Relaxed structures: Ga2Al2P3As

Shear strain was applied to Ga2Al2P3As between [001] and [010]. The strain is the decrease of the right angle between them, in hundredths of a radian. Indices refer to the conventional cell of the ordered crystal (Amm2). On the tetragonal axes of the simpler crystal in which P and As aren't told apart, [001] is of the type <001> and [010] is of the type <100>. Only the atoms relaxed in the strained cells.

Ga2Al2P3As (Amm2), relaxed in PBEsol+D3(BJ) (GPAW):
{"group": "Amm2", "cell": {"a": 3.881, "b": 7.765, "c": 10.955}, "sites": [["Al", "4e", 0.5, 0.2444, 0.7522], ["As", "2b", 0.5, 0, 0.1267], ["Ga", "2a", 0, 0, 0.4998], ["Ga", "2a", 0, 0, 0.996], ["P", "2b", 0.5, 0, 0.6251], ["P", "4d", 0, 0.2498, 0.374]]}

Ga2Al2P3As (Amm2), relaxed in SCAN (GPAW):
{"group": "Amm2", "cell": {"a": 3.905, "b": 7.815, "c": 11.03}, "sites": [["Al", "4e", 0.5, 0.2471, 0.7521], ["As", "2b", 0.5, 0, 0.1244], ["Ga", "2a", 0, 0, 0.5015], ["Ga", "2a", 0, 0, 0.9946], ["P", "2b", 0.5, 0, 0.6272], ["P", "4d", 0, 0.2485, 0.3741]]}

Ga2Al2P3As (Amm2), +1.8% shear strain between [001] and [010], relaxed in PBEsol (VASP):
{"group": "Pm", "cell": {"a": 6.686, "b": 3.897, "c": 6.8, "beta": 109.42}, "sites": [["Al", "1b", 0.5086, 0.5, 0.0041], ["Al", "1b", 0.9979, 0.5, 0.4932], ["As", "1b", 0.1245, 0.5, 0.8734], ["Ga", "1a", 0.501, 0, 0.5009], ["Ga", "1a", 0.9964, 0, 0.0054], ["P", "1a", 0.1244, 0, 0.3741], ["P", "1a", 0.6238, 0, 0.8739], ["P", "1b", 0.6234, 0.5, 0.3749]]}

Ga2Al2P3As (Amm2), +1.8% shear strain between [001] and [010], relaxed in SCAN (GPAW):
{"group": "Pm", "cell": {"a": 6.702, "b": 3.905, "c": 6.817, "beta": 109.37}, "sites": [["Al", "1b", 0.0001, 0.5, 0.4957], ["Al", "1b", 0.5057, 0.5, 0.0017], ["As", "1b", 0.1233, 0.5, 0.8745], ["Ga", "1a", 0.5026, 0, 0.4995], ["Ga", "1a", 0.9955, 0, 0.0064], ["P", "1a", 0.125, 0, 0.3765], ["P", "1a", 0.6215, 0, 0.8737], ["P", "1b", 0.6264, 0.5, 0.3719]]}

Ga2Al2P3As (Amm2), +3.6% shear strain between [001] and [010], relaxed in PBEsol (VASP):
{"group": "Pm", "cell": {"a": 6.629, "b": 3.897, "c": 6.857, "beta": 109.42}, "sites": [["Al", "1b", 0.5096, 0.5, 0.005], ["Al", "1b", 0.9989, 0.5, 0.4942], ["As", "1b", 0.1235, 0.5, 0.8725], ["Ga", "1a", 0.502, 0, 0.5017], ["Ga", "1a", 0.9973, 0, 0.0063], ["P", "1a", 0.1235, 0, 0.3732], ["P", "1a", 0.6227, 0, 0.8731], ["P", "1b", 0.6225, 0.5, 0.374]]}

Ga2Al2P3As (Amm2), +3.6% shear strain between [001] and [010], relaxed in SCAN (GPAW):
{"group": "Pm", "cell": {"a": 6.645, "b": 3.905, "c": 6.874, "beta": 109.37}, "sites": [["Al", "1b", 0.0007, 0.5, 0.4964], ["Al", "1b", 0.5066, 0.5, 0.0023], ["As", "1b", 0.1222, 0.5, 0.8735], ["Ga", "1a", 0.5036, 0, 0.5005], ["Ga", "1a", 0.9967, 0, 0.0075], ["P", "1a", 0.1241, 0, 0.3758], ["P", "1a", 0.6208, 0, 0.873], ["P", "1b", 0.6253, 0.5, 0.371]]}

Ga2Al2P3As (Amm2), +5.4% shear strain between [001] and [010], relaxed in PBEsol (VASP):
{"group": "Pm", "cell": {"a": 6.571, "b": 3.897, "c": 6.915, "beta": 109.44}, "sites": [["Al", "1b", 0.5108, 0.5, 0.0059], ["Al", "1b", 0.9999, 0.5, 0.4951], ["As", "1b", 0.1225, 0.5, 0.8716], ["Ga", "1a", 0.5029, 0, 0.5025], ["Ga", "1a", 0.9984, 0, 0.0072], ["P", "1a", 0.1224, 0, 0.3723], ["P", "1a", 0.6216, 0, 0.8723], ["P", "1b", 0.6215, 0.5, 0.3732]]}

Ga2Al2P3As (Amm2), +5.4% shear strain between [001] and [010], relaxed in PBEsol+D3(BJ) (GPAW):
{"group": "Pm", "cell": {"a": 6.543, "b": 3.881, "c": 6.885, "beta": 109.37}, "sites": [["Al", "1b", 0.5108, 0.5, 0.0061], ["Al", "1b", 0.9996, 0.5, 0.4949], ["As", "1b", 0.1232, 0.5, 0.8701], ["Ga", "1a", 0.5033, 0, 0.5033], ["Ga", "1a", 0.9994, 0, 0.0071], ["P", "1a", 0.1213, 0, 0.3732], ["P", "1a", 0.6204, 0, 0.8733], ["P", "1b", 0.6219, 0.5, 0.372]]}

Ga2Al2P3As (Amm2), +5.4% shear strain between [001] and [010], relaxed in SCAN (GPAW):
{"group": "Pm", "cell": {"a": 6.587, "b": 3.905, "c": 6.932, "beta": 109.39}, "sites": [["Al", "1b", 0.0016, 0.5, 0.4971], ["Al", "1b", 0.5074, 0.5, 0.003], ["As", "1b", 0.121, 0.5, 0.8725], ["Ga", "1a", 0.5047, 0, 0.5014], ["Ga", "1a", 0.9979, 0, 0.0085], ["P", "1a", 0.1232, 0, 0.375], ["P", "1a", 0.6198, 0, 0.8723], ["P", "1b", 0.6243, 0.5, 0.3702]]}
